Sr2MoWO6 (C2/m)

This crystal was built from SrMoO3 (Imma) by replacing 50% of the Mo by W in an ordered pattern.

PBEsol: plane-wave DFT (Quantum ESPRESSO), gave the structure
PET-OMat-S: machine-learned potential, relaxed for itself
r2SCAN: meta-GGA DFT (VASP), relaxed for itself

Computing times, on virtual CPUs of a shared Intel Xeon server
Method | k-points | One run
PBEsol (Quantum ESPRESSO) | 8×8×8 | 1.9 min on 16 CPUs
r2SCAN (VASP) | 8×8×8 | not given
MS1 (VASP) | 8×8×8 | not given
PET-OMat-S | n/a | under 1 s on 1 CPU
PBEsol+DMFT (w2dynamics) | 8×8×8 | not given
One run is the wall time to compute the 10-atom cell from scratch, at fixed geometry with those k-points, plus any analysis of its bands, orbitals and charges, which differs between methods. DMFT's k-points and times are for primitive cells, which can have fewer atoms, and one run covers its bands and all the iterations of its loop.

The density of states is a broadened average over interpolated bands, and can be 20% or more from the value at the Fermi level itself.

The crystal is monoclinic (C2/m). Its primitive cell in JSON:
{"lattice_angstrom": [[-2.7997, 3.9592, 2.8033], [2.7997, -3.9593, 2.8033], [2.7997, 3.9593, -2.8033]], "species": ["O", "O", "O", "O", "O", "O", "Sr", "Sr", "W", "Mo"], "fractional": [[0.2652, 0.0172, 0.248], [0.7348, 0.9828, 0.752], [0.7607, 0.504, 0.7606], [0.2393, 0.496, 0.2394], [0.2393, 0.0, 0.7434], [0.7607, 0.0, 0.2566], [0.7501, 0.5002, 0.25], [0.2499, 0.4998, 0.75], [0.0, 0.0, 0.0], [0.5, 0.0, 0.5]]}

Property | Method and value
Formation energy (eV/atom) | PBEsol gives −2.503, r2SCAN gives −2.637
Volume per atom (Å³) | PBEsol gives 12.43, PET-OMat-S gives 13.64, r2SCAN gives 12.68
Bulk modulus (GPa) | PET-OMat-S gives 151
Density of states within 0.4 eV of E_F (states/eV per atom) | PBEsol gives 0.35, r2SCAN gives 0.36

It has no band gap in PBEsol, and the states at the Fermi level are mainly Mo d and O p. Dynamical mean-field theory (PBEsol+DMFT in w2dynamics; U = 3.7 eV and J = 0.53 eV on Mo d; a static U of 8 eV on O p) describes the paramagnet at 600 K. Such results depend on U and J, and some true Mott insulators stay metals. The paramagnet is a metal whose quasiparticles are damped, so its mass enhancement is rough. It has a mass enhancement of 2.2 and unscreened d moments of up to 1.1 μB.

At 0 K, PET-OMat-S finds it unstable, with imaginary vibration in a supercell of 80 atoms (down to 65i cm⁻¹). MS1 in the program VASP relaxes the crystal into a higher symmetry, or very nearly so. Its PBEsol energy of mixing from SrMoO3 and SrWO3 in the Imma structure is −13 meV/atom.